Relaxed structures: Hg2Te2Se3S

Biaxial strain was applied to Hg2Te2Se3S in the (001) plane. Positive strain is tensile. Indices refer to the conventional cell of the ordered crystal (Cm). The atoms and the rest of the lattice relaxed, so that the only stress is the imposed one.

Hg2Te2Se3S (Cm), relaxed in r2SCAN+D3(BJ):
{"group": "Cm", "cell": {"a": 14.277, "b": 3.945, "c": 7.795, "beta": 101.78}, "sites": [["Hg", "2a", 0.0002, 0, 0.9957], ["Hg", "2a", 0.0039, 0.5, 0.5065], ["S", "2a", 0.1167, 0.5, 0.7821], ["Se", "2a", 0.1182, 0, 0.2846], ["Se", "2a", 0.378, 0.5, 0.7116], ["Se", "2a", 0.3868, 0, 0.2176], ["Te", "2a", 0.2442, 0, 0.7519], ["Te", "2a", 0.2521, 0.5, 0.25]]}

Hg2Te2Se3S (Cm), relaxed in HSE06+D3(BJ):
{"group": "Cm", "cell": {"a": 14.042, "b": 3.898, "c": 7.533, "beta": 100.43}, "sites": [["Hg", "2a", 0.0005, 0, 0.9954], ["Hg", "2a", 0.0041, 0.5, 0.5059], ["S", "2a", 0.1164, 0.5, 0.7867], ["Se", "2a", 0.1179, 0, 0.2894], ["Se", "2a", 0.3781, 0.5, 0.7076], ["Se", "2a", 0.3868, 0, 0.2124], ["Te", "2a", 0.2442, 0, 0.7529], ["Te", "2a", 0.2521, 0.5, 0.2496]]}

Hg2Te2Se3S (Cm), -1.5% biaxial strain in the (001) plane, relaxed in r2SCAN+D3(BJ):
{"group": "Cm", "cell": {"a": 14.063, "b": 3.887, "c": 7.854, "beta": 101.7}, "sites": [["Hg", "2a", 0.0007, 0, 0.9951], ["Hg", "2a", 0.0036, 0.5, 0.5066], ["S", "2a", 0.1149, 0.5, 0.7839], ["Se", "2a", 0.1164, 0, 0.2862], ["Se", "2a", 0.3797, 0.5, 0.7099], ["Se", "2a", 0.3885, 0, 0.216], ["Te", "2a", 0.2441, 0, 0.7521], ["Te", "2a", 0.2521, 0.5, 0.2501]]}

Hg2Te2Se3S (Cm), -1.5% biaxial strain in the (001) plane, relaxed in rVV10:
{"group": "Cm", "cell": {"a": 14.313, "b": 3.98, "c": 7.915, "beta": 102.4}, "sites": [["Hg", "2a", 0.0012, 0, 0.9949], ["Hg", "2a", 0.0035, 0.5, 0.5067], ["S", "2a", 0.1166, 0.5, 0.7914], ["Se", "2a", 0.1181, 0, 0.2953], ["Se", "2a", 0.3778, 0.5, 0.7013], ["Se", "2a", 0.3865, 0, 0.2077], ["Te", "2a", 0.2442, 0, 0.7524], ["Te", "2a", 0.252, 0.5, 0.2503]]}

Hg2Te2Se3S (Cm), -1.5% biaxial strain in the (001) plane, relaxed in HSE06+D3(BJ):
{"group": "Cm", "cell": {"a": 13.826, "b": 3.84, "c": 7.593, "beta": 100.39}, "sites": [["Hg", "2a", 0.0012, 0, 0.9951], ["Hg", "2a", 0.0038, 0.5, 0.5059], ["S", "2a", 0.1146, 0.5, 0.7885], ["Se", "2a", 0.1161, 0, 0.2916], ["Se", "2a", 0.3799, 0.5, 0.7056], ["Se", "2a", 0.3883, 0, 0.2104], ["Te", "2a", 0.2441, 0, 0.753], ["Te", "2a", 0.2521, 0.5, 0.2499]]}

Hg2Te2Se3S (Cm), -0.75% biaxial strain in the (001) plane, relaxed in r2SCAN+D3(BJ):
{"group": "Cm", "cell": {"a": 14.171, "b": 3.916, "c": 7.822, "beta": 101.7}, "sites": [["Hg", "2a", 0.0005, 0, 0.9954], ["Hg", "2a", 0.0038, 0.5, 0.5066], ["S", "2a", 0.1158, 0.5, 0.783], ["Se", "2a", 0.1172, 0, 0.2855], ["Se", "2a", 0.3789, 0.5, 0.7107], ["Se", "2a", 0.3877, 0, 0.2168], ["Te", "2a", 0.2441, 0, 0.752], ["Te", "2a", 0.2521, 0.5, 0.2501]]}

Hg2Te2Se3S (Cm), -0.75% biaxial strain in the (001) plane, relaxed in rVV10:
{"group": "Cm", "cell": {"a": 14.422, "b": 4.01, "c": 7.879, "beta": 102.38}, "sites": [["Hg", "2a", 0.0009, 0, 0.9951], ["Hg", "2a", 0.0037, 0.5, 0.5066], ["S", "2a", 0.1175, 0.5, 0.7907], ["Se", "2a", 0.119, 0, 0.2947], ["Se", "2a", 0.3769, 0.5, 0.702], ["Se", "2a", 0.3858, 0, 0.2083], ["Te", "2a", 0.2442, 0, 0.7523], ["Te", "2a", 0.252, 0.5, 0.2503]]}

Hg2Te2Se3S (Cm), -0.75% biaxial strain in the (001) plane, relaxed in HSE06+D3(BJ):
{"group": "Cm", "cell": {"a": 13.932, "b": 3.869, "c": 7.563, "beta": 100.35}, "sites": [["Hg", "2a", 0.0009, 0, 0.9952], ["Hg", "2a", 0.0039, 0.5, 0.506], ["S", "2a", 0.1154, 0.5, 0.7876], ["Se", "2a", 0.1169, 0, 0.2903], ["Se", "2a", 0.379, 0.5, 0.7067], ["Se", "2a", 0.3876, 0, 0.2115], ["Te", "2a", 0.2441, 0, 0.753], ["Te", "2a", 0.2521, 0.5, 0.2497]]}

Hg2Te2Se3S (Cm), +0.75% biaxial strain in the (001) plane, relaxed in r2SCAN+D3(BJ):
{"group": "Cm", "cell": {"a": 14.383, "b": 3.975, "c": 7.77, "beta": 101.91}, "sites": [["Hg", "2a", 0.0041, 0.5, 0.5063], ["Hg", "2a", 0.4999, 0.5, 0.996], ["S", "2a", 0.1177, 0.5, 0.7812], ["Se", "2a", 0.1192, 0, 0.284], ["Se", "2a", 0.377, 0.5, 0.7124], ["Se", "2a", 0.3859, 0, 0.2182], ["Te", "2a", 0.2442, 0, 0.7518], ["Te", "2a", 0.252, 0.5, 0.25]]}

Hg2Te2Se3S (Cm), +0.75% biaxial strain in the (001) plane, relaxed in rVV10:
{"group": "Cm", "cell": {"a": 14.638, "b": 4.071, "c": 7.812, "beta": 102.47}, "sites": [["Hg", "2a", 0.0004, 0, 0.9956], ["Hg", "2a", 0.004, 0.5, 0.5064], ["S", "2a", 0.1193, 0.5, 0.7893], ["Se", "2a", 0.1209, 0, 0.2935], ["Se", "2a", 0.3751, 0.5, 0.7032], ["Se", "2a", 0.3841, 0, 0.2095], ["Te", "2a", 0.2442, 0, 0.7522], ["Te", "2a", 0.252, 0.5, 0.2503]]}

Hg2Te2Se3S (Cm), +0.75% biaxial strain in the (001) plane, relaxed in HSE06+D3(BJ):
{"group": "Cm", "cell": {"a": 14.142, "b": 3.928, "c": 7.509, "beta": 100.48}, "sites": [["Hg", "2a", 0.0003, 0, 0.9956], ["Hg", "2a", 0.0042, 0.5, 0.506], ["S", "2a", 0.1175, 0.5, 0.7855], ["Se", "2a", 0.1186, 0, 0.2885], ["Se", "2a", 0.3774, 0.5, 0.7084], ["Se", "2a", 0.3859, 0, 0.2136], ["Te", "2a", 0.2442, 0, 0.7525], ["Te", "2a", 0.252, 0.5, 0.2499]]}

Hg2Te2Se3S (Cm), +1.5% biaxial strain in the (001) plane, relaxed in r2SCAN+D3(BJ):
{"group": "Cm", "cell": {"a": 14.491, "b": 4.005, "c": 7.749, "beta": 102.1}, "sites": [["Hg", "2a", 0.0042, 0.5, 0.5062], ["Hg", "2a", 0.4997, 0.5, 0.9964], ["S", "2a", 0.1188, 0.5, 0.7802], ["Se", "2a", 0.1202, 0, 0.2833], ["Se", "2a", 0.3761, 0.5, 0.7133], ["Se", "2a", 0.3849, 0, 0.219], ["Te", "2a", 0.2442, 0, 0.7517], ["Te", "2a", 0.252, 0.5, 0.2499]]}

Hg2Te2Se3S (Cm), +1.5% biaxial strain in the (001) plane, relaxed in rVV10:
{"group": "Cm", "cell": {"a": 14.748, "b": 4.101, "c": 7.783, "beta": 102.6}, "sites": [["Hg", "2a", 0.0002, 0, 0.9958], ["Hg", "2a", 0.0042, 0.5, 0.5063], ["S", "2a", 0.1202, 0.5, 0.7886], ["Se", "2a", 0.122, 0, 0.2929], ["Se", "2a", 0.3741, 0.5, 0.7039], ["Se", "2a", 0.3832, 0, 0.2101], ["Te", "2a", 0.2442, 0, 0.7521], ["Te", "2a", 0.252, 0.5, 0.2502]]}

Hg2Te2Se3S (Cm), +1.5% biaxial strain in the (001) plane, relaxed in HSE06+D3(BJ):
{"group": "Cm", "cell": {"a": 14.247, "b": 3.957, "c": 7.487, "beta": 100.63}, "sites": [["Hg", "2a", 0.0043, 0.5, 0.506], ["Hg", "2a", 0.4999, 0.5, 0.996], ["S", "2a", 0.1185, 0.5, 0.7844], ["Se", "2a", 0.1196, 0, 0.2874], ["Se", "2a", 0.3764, 0.5, 0.7094], ["Se", "2a", 0.385, 0, 0.2147], ["Te", "2a", 0.2443, 0, 0.7524], ["Te", "2a", 0.252, 0.5, 0.2498]]}

Hg2Te2Se3S (Cm), +1.5% biaxial strain in the (001) plane, other dimensions held, relaxed in r2SCAN+D3(BJ):
{"group": "Cm", "cell": {"a": 14.492, "b": 4.005, "c": 7.799, "beta": 101.96}, "sites": [["Hg", "2a", 0.0042, 0.5, 0.5062], ["Hg", "2a", 0.4996, 0.5, 0.9964], ["S", "2a", 0.1184, 0.5, 0.7785], ["Se", "2a", 0.1198, 0, 0.2815], ["Se", "2a", 0.3764, 0.5, 0.715], ["Se", "2a", 0.3854, 0, 0.2208], ["Te", "2a", 0.2442, 0, 0.7515], ["Te", "2a", 0.252, 0.5, 0.2501]]}

Hg2Te2Se3S (Cm), +1.5% biaxial strain in the (001) plane, other dimensions held, relaxed in rVV10:
{"group": "Cm", "cell": {"a": 14.749, "b": 4.101, "c": 7.849, "beta": 102.57}, "sites": [["Hg", "2a", 0, 0, 0.996], ["Hg", "2a", 0.0042, 0.5, 0.5063], ["S", "2a", 0.1197, 0.5, 0.7865], ["Se", "2a", 0.1216, 0, 0.2909], ["Se", "2a", 0.3744, 0.5, 0.7059], ["Se", "2a", 0.3838, 0, 0.2121], ["Te", "2a", 0.2441, 0, 0.7519], ["Te", "2a", 0.2521, 0.5, 0.2504]]}

Hg2Te2Se3S (Cm), +1.5% biaxial strain in the (001) plane, other dimensions held, relaxed in HSE06+D3(BJ):
{"group": "Cm", "cell": {"a": 14.248, "b": 3.957, "c": 7.539, "beta": 100.59}, "sites": [["Hg", "2a", 0.0043, 0.5, 0.506], ["Hg", "2a", 0.4999, 0.5, 0.996], ["S", "2a", 0.1181, 0.5, 0.783], ["Se", "2a", 0.1194, 0, 0.2859], ["Se", "2a", 0.3766, 0.5, 0.7108], ["Se", "2a", 0.3855, 0, 0.2162], ["Te", "2a", 0.2441, 0, 0.7523], ["Te", "2a", 0.2521, 0.5, 0.2499]]}
